Monoclinic TiSe3 from first principles

The starting structure is a calculated one from the Alexandria database (agm002191416).

We optimised the atoms and lattice with plane-wave r2SCAN+D3(BJ) in VASP, keeping the symmetry. We then ran the hybrid HSE06+D3(BJ) (VASP) on the result. For comparison we relaxed it with rev-vdW-DF2 (VASP).

Computing times, on virtual CPUs of a shared Intel Xeon server
Method | k-points | One run
r2SCAN+D3(BJ) (VASP) | 7×10×4 | not given
r2SCAN+D3(BJ) (GPAW) | 7×10×4 | 2.7 min on 8 CPUs
rev-vdW-DF2 (VASP) | 7×10×4 | not given
r2SCAN+rVV10 (VASP) | 7×10×4 | not given
SCAN+rVV10 (VASP) | 7×10×4 | not given
HSE06+D3(BJ) (VASP) | 4×6×2 | not given
PBEsol+DMFT (w2dynamics) | 10×6×4 | not given
One run is the wall time to compute the 8-atom cell from scratch, at fixed geometry with those k-points, plus any analysis of its bands, orbitals and charges, which differs between methods. DMFT's k-points and times are for primitive cells, which can have fewer atoms, and one run covers its bands and all the iterations of its loop.

The density of states is a broadened average over interpolated bands, and can be 20% or more from the value at the Fermi level itself.

{"space_group": "P21/m (No. 11)", "abc_angstrom": [5.309, 3.548, 9.24], "angles": [90, 97.72, 90], "sites": [["Ti", "2e", 0.2148, 0.75, 0.3438], ["Se", "2e", 0.9533, 0.25, 0.1789], ["Se", "2e", 0.3876, 0.25, 0.1708], ["Se", "2e", 0.2628, 0.25, 0.5497]]}

Method | Band gap (eV) | Formation energy (eV/atom) | Volume per atom (Å³) | Density of states within 0.4 eV of E_F (states/eV per atom)
r2SCAN+D3(BJ) | 0.18 | −0.968 | 21.55 | n/a
HSE06+D3(BJ) | 0.54 | n/a | n/a | n/a
rev-vdW-DF2 | 0.00 | −0.861 | 21.34 | 0.25

Dynamical mean-field theory (PBEsol+DMFT in w2dynamics; U = 3.7 eV and J = 0.57 eV on Ti d; a static U of 3 eV on Se p) describes the paramagnet at 600 K. Such results depend on U and J, and some true Mott insulators stay metals. The paramagnet is a semimetal, or has a gap too narrow to survive at this temperature. It has no large unscreened d moment.